Relaxed structures: PdNi5B2

In PdNi5B2, every Ni atom was replaced by Fe or Pt. Each began in the structure of PdNi5B2, and the atoms and the lattice relaxed within its symmetry.

PdNi5B2 (Immm), relaxed in PBEsol:
{"group": "Immm", "cell": {"a": 2.941, "b": 5.089, "c": 10.713}, "sites": [["B", "4i", 0, 0, 0.1951], ["Ni", "2a", 0, 0, 0], ["Ni", "8l", 0, 0.2505, 0.3432], ["Pd", "2d", 0, 0.5, 0]]}

PdNi5B2 (Immm), relaxed in HISS:
{"group": "Immm", "cell": {"a": 2.926, "b": 5.042, "c": 10.825}, "sites": [["B", "4i", 0, 0, 0.1936], ["Ni", "2a", 0, 0, 0], ["Ni", "8l", 0, 0.2511, 0.3411], ["Pd", "2d", 0, 0.5, 0]]}

PdNi5B2 (Immm), relaxed in HSE06:
{"group": "Immm", "cell": {"a": 2.943, "b": 5.066, "c": 10.842}, "sites": [["B", "4i", 0, 0, 0.1941], ["Ni", "2a", 0, 0, 0], ["Ni", "8l", 0, 0.2508, 0.3415], ["Pd", "2d", 0, 0.5, 0]]}

PdFe5B2 (Immm), spin-polarized, relaxed in PBEsol:
{"group": "Immm", "cell": {"a": 2.857, "b": 5.336, "c": 10.738}, "sites": [["B", "4i", 0, 0, 0.2011], ["Fe", "2a", 0, 0, 0], ["Fe", "8l", 0, 0.2518, 0.3461], ["Pd", "2d", 0, 0.5, 0]]}

PdFe5B2 (Immm), spin-polarized, relaxed in HISS (doubtful: it relaxed to a cell whose proportions differ from the given one's by over 8%):
{"group": "Immm", "cell": {"a": 3.175, "b": 5.723, "c": 10.376}, "sites": [["B", "4i", 0, 0, 0.204], ["Fe", "2a", 0, 0, 0], ["Fe", "8l", 0, 0.2606, 0.3514], ["Pd", "2d", 0, 0.5, 0]]}

PdFe5B2 (Immm), spin-polarized, relaxed in HSE06 (doubtful: it relaxed to a cell whose proportions differ from the given one's by over 8%):
{"group": "Immm", "cell": {"a": 3.114, "b": 5.629, "c": 10.454}, "sites": [["B", "4i", 0, 0, 0.2039], ["Fe", "2a", 0, 0, 0], ["Fe", "8l", 0, 0.2589, 0.3496], ["Pd", "2d", 0, 0.5, 0]]}

PdPt5B2 (Immm), relaxed in PBEsol:
{"group": "Immm", "cell": {"a": 3.397, "b": 5.465, "c": 11.437}, "sites": [["B", "4i", 0, 0, 0.1986], ["Pd", "2d", 0, 0.5, 0], ["Pt", "2a", 0, 0, 0], ["Pt", "8l", 0, 0.2507, 0.346]]}

PdPt5B2 (Immm), relaxed in HISS:
{"group": "Immm", "cell": {"a": 3.335, "b": 5.476, "c": 11.615}, "sites": [["B", "4i", 0, 0, 0.1987], ["Pd", "2d", 0, 0.5, 0], ["Pt", "2a", 0, 0, 0], ["Pt", "8l", 0, 0.2518, 0.3444]]}

PdPt5B2 (Immm), relaxed in HSE06:
{"group": "Immm", "cell": {"a": 3.363, "b": 5.488, "c": 11.595}, "sites": [["B", "4i", 0, 0, 0.1986], ["Pd", "2d", 0, 0.5, 0], ["Pt", "2a", 0, 0, 0], ["Pt", "8l", 0, 0.2513, 0.3448]]}

PdPt5B2 (Immm), held on the lattice of PdNi5B2, relaxed in r2SCAN:
{"group": "Immm", "cell": {"a": 2.987, "b": 5.083, "c": 10.691}, "sites": [["B", "4i", 0, 0, 0.2006], ["Pd", "2d", 0, 0.5, 0], ["Pt", "2a", 0, 0, 0], ["Pt", "8l", 0, 0.2457, 0.3486]]}

PdPt5B2 (Immm), held on the lattice of PdNi5B2, relaxed in PBEsol:
{"group": "Immm", "cell": {"a": 2.941, "b": 5.089, "c": 10.713}, "sites": [["B", "4i", 0, 0, 0.201], ["Pd", "2d", 0, 0.5, 0], ["Pt", "2a", 0, 0, 0], ["Pt", "8l", 0, 0.2448, 0.3486]]}

PdPt5B2 (Immm), held on the lattice of PdNi5B2, relaxed in HISS:
{"group": "Immm", "cell": {"a": 2.926, "b": 5.041, "c": 10.826}, "sites": [["B", "4i", 0, 0, 0.2015], ["Pd", "2d", 0, 0.5, 0], ["Pt", "2a", 0, 0, 0], ["Pt", "8l", 0, 0.2458, 0.348]]}

PdPt5B2 (Immm), held on the lattice of PdNi5B2, relaxed in HSE06:
{"group": "Immm", "cell": {"a": 2.942, "b": 5.066, "c": 10.841}, "sites": [["B", "4i", 0, 0, 0.2013], ["Pd", "2d", 0, 0.5, 0], ["Pt", "2a", 0, 0, 0], ["Pt", "8l", 0, 0.2455, 0.3482]]}
